Relaxed structures: Cs2RbTiF6

In Cs2RbTiF6, one F atom in 18 (6-fold site) was replaced by O, S or Cl. All runs used one cell of 30 atoms, in which the atoms and the lattice relaxed.

Cs2RbTiF6 (I4/m), spin-polarized, relaxed in r2SCAN:
{"group": "I4/m", "cell": {"a": 6.538, "c": 9.358}, "sites": [["Cs", "4d", 0, 0.5, 0.25], ["F", "4e", 0, 0, 0.2861], ["F", "8h", 0.1905, 0.7676, 0.5], ["Rb", "2a", 0, 0, 0], ["Ti", "2b", 0, 0, 0.5]]}

Cs2RbTiF6 (I4/m), spin-polarized, relaxed in PBEsol:
{"group": "I4/m", "cell": {"a": 6.488, "c": 9.349}, "sites": [["Cs", "4d", 0, 0.5, 0.25], ["F", "4e", 0, 0, 0.2862], ["F", "8h", 0.175, 0.7533, 0.5], ["Rb", "2a", 0, 0, 0], ["Ti", "2b", 0, 0, 0.5]]}

O substituting for F (6-fold site) in Cs2RbTiF6 (I4/m), 1 in 18, spin-polarized, relaxed in r2SCAN:
30
Lattice="-6.5331 0 0 0 -6.5331 0 3.2665 3.2665 13.9812" pbc="T T T"
Rb 0 0 0.036
F -3.267 -3.267 1.984
Cs 0 -3.267 2.319
Cs -3.267 0 2.319
O 0 0 2.796
Ti 0 0 4.503
F -5.093 -5.229 4.717
F -1.304 -5.093 4.717
Rb -3.267 -3.267 4.661
F -5.229 -1.44 4.717
F -1.44 -1.304 4.717
F 0 0 6.604
Cs 0 -3.267 6.965
Cs -3.267 0 6.965
F -3.267 -3.267 7.335
Ti -3.267 -3.267 9.329
F -1.774 -2 9.333
F 2 -1.774 9.333
Rb 0 0 9.266
F -2 1.774 9.333
F 1.774 2 9.333
F -3.267 -3.267 11.323
Cs 0 -3.267 11.639
Cs -3.267 0 11.639
F 0 0 11.968
F 1.257 -1.502 13.967
F -1.502 -1.257 13.967
Ti 0 0 13.964
F 1.502 1.257 13.967
F -1.257 1.502 13.967

O substituting for F (6-fold site) in Cs2RbTiF6 (I4/m), 1 in 18, spin-polarized, relaxed in PBEsol:
30
Lattice="-6.4816 0 0 0 -6.4816 0 3.2408 3.2408 13.9794" pbc="T T T"
Rb 0 0 0.051
F -3.241 -3.241 1.969
Cs 0 -3.241 2.366
Cs -3.241 0 2.366
O 0 0 2.779
Ti 0 0 4.497
F -4.935 -5.29 4.712
F -1.192 -4.935 4.712
Rb -3.241 -3.241 4.659
F -5.29 -1.547 4.712
F -1.547 -1.192 4.712
F 0 0 6.61
Cs 0 -3.241 6.934
Cs -3.241 0 6.934
F -3.241 -3.241 7.347
Ti -3.241 -3.241 9.329
F -1.652 -2.11 9.335
F 2.11 -1.652 9.335
Rb 0 0 9.257
F -2.11 1.652 9.335
F 1.652 2.11 9.335
F -3.241 -3.241 11.314
Cs 0 -3.241 11.639
Cs -3.241 0 11.639
F 0 0 11.975
F 1.113 -1.602 13.959
F -1.602 -1.113 13.959
Ti 0 0 13.961
F 1.602 1.113 13.959
F -1.113 1.602 13.959

S substituting for F (6-fold site) in Cs2RbTiF6 (I4/m), 1 in 18, spin-polarized, relaxed in r2SCAN:
30
Lattice="-6.5776 0 0 0 -6.5776 0 3.2888 3.2888 14.5582" pbc="T T T"
F -3.289 -3.289 1.848
Cs 0 -3.289 2.006
Cs -3.289 0 2.006
S 0 0 2.873
Rb -3.289 -3.289 4.814
Ti 0 0 5.134
F -5.22 -5.222 5.333
F -1.355 -5.22 5.333
F -5.222 -1.358 5.333
F -1.358 -1.355 5.333
F 0 0 7.128
Cs 0 -3.289 7.42
Cs -3.289 0 7.42
F -3.289 -3.289 7.74
Ti -3.289 -3.289 9.665
F -1.864 -1.894 9.73
F 1.894 -1.864 9.73
Rb 0 0 9.732
F -1.894 1.864 9.73
F 1.864 1.894 9.73
F -3.289 -3.289 11.612
Cs 0 -3.289 11.915
Cs -3.289 0 11.915
F 0 0 12.414
Rb -3.289 -3.289 14.269
F -1.406 -1.361 14.373
F 1.361 -1.406 14.373
Ti 0 0 14.394
F -1.361 1.406 14.373
F 1.406 1.361 14.373

S substituting for F (6-fold site) in Cs2RbTiF6 (I4/m), 1 in 18, spin-polarized, relaxed in PBEsol:
30
Lattice="-6.5206 0 0 0 -6.5206 0 3.2603 3.2603 14.5715" pbc="T T T"
F -3.26 -3.26 1.806
Cs 0 -3.26 2.031
Cs -3.26 0 2.031
S 0 0 2.862
Rb -3.26 -3.26 4.778
Ti 0 0 5.145
F -5.152 -5.159 5.344
F -1.362 -5.152 5.344
F -5.159 -1.369 5.344
F -1.369 -1.362 5.344
F 0 0 7.154
Cs 0 -3.26 7.342
Cs -3.26 0 7.342
F -3.26 -3.26 7.792
Ti -3.26 -3.26 9.709
Rb 0 0 9.729
F -1.778 -1.978 9.772
F 1.978 -1.778 9.772
F -1.978 1.778 9.772
F 1.778 1.978 9.772
F -3.26 -3.26 11.656
Cs 0 -3.26 11.969
Cs -3.26 0 11.969
F 0 0 12.405
Rb -3.26 -3.26 14.326
F 1.239 -1.503 14.349
F -1.503 -1.239 14.349
F 1.503 1.239 14.349
F -1.239 1.503 14.349
Ti 0 0 14.381

Cl substituting for F (6-fold site) in Cs2RbTiF6 (I4/m), 1 in 18, spin-polarized, relaxed in r2SCAN:
30
Lattice="-6.5668 0 0 0 -6.5668 0 3.2834 3.2834 14.5472" pbc="T T T"
F -3.283 -3.283 1.95
Cs 0 -3.283 2.211
Cs -3.283 0 2.211
Cl 0 0 2.698
Rb -3.283 -3.283 4.822
F -5.159 -5.199 5.162
F -1.368 -5.159 5.162
F -5.199 -1.408 5.162
F -1.408 -1.368 5.162
Ti 0 0 5.178
F 0 0 7.147
Cs 0 -3.283 7.297
Cs -3.283 0 7.297
F -3.283 -3.283 7.65
Ti -3.283 -3.283 9.633
F -1.8 -2.003 9.688
F 2.003 -1.8 9.688
F -2.003 1.8 9.688
F 1.8 2.003 9.688
Rb 0 0 9.76
F -3.283 -3.283 11.631
Cs 0 -3.283 12.003
Cs -3.283 0 12.003
F 0 0 12.458
Rb -3.283 -3.283 14.216
F 1.229 -1.542 14.454
F -1.542 -1.229 14.454
Ti 0 0 14.47
F 1.542 1.229 14.454
F -1.229 1.542 14.454

Cl substituting for F (6-fold site) in Cs2RbTiF6 (I4/m), 1 in 18, spin-polarized, relaxed in PBEsol:
30
Lattice="-6.5166 0 0 0 -6.5166 0 3.2583 3.2583 14.5191" pbc="T T T"
F -3.258 -3.258 1.939
Cs 0 -3.258 2.204
Cs -3.258 0 2.204
Cl 0 0 2.7
Rb -3.258 -3.258 4.814
F -5.104 -5.162 5.155
F -1.354 -5.104 5.155
F -5.162 -1.413 5.155
F -1.413 -1.354 5.155
Ti 0 0 5.165
F 0 0 7.131
Cs 0 -3.258 7.252
Cs -3.258 0 7.252
F -3.258 -3.258 7.649
Ti -3.258 -3.258 9.625
F -1.658 -2.131 9.676
F 2.131 -1.658 9.676
Rb 0 0 9.733
F -2.131 1.658 9.676
F 1.658 2.131 9.676
F -3.258 -3.258 11.62
Cs 0 -3.258 11.987
Cs -3.258 0 11.987
F 0 0 12.43
Rb -3.258 -3.258 14.202
F 1.125 -1.615 14.422
F -1.615 -1.125 14.422
Ti 0 0 14.436
F 1.615 1.125 14.422
F -1.125 1.615 14.422
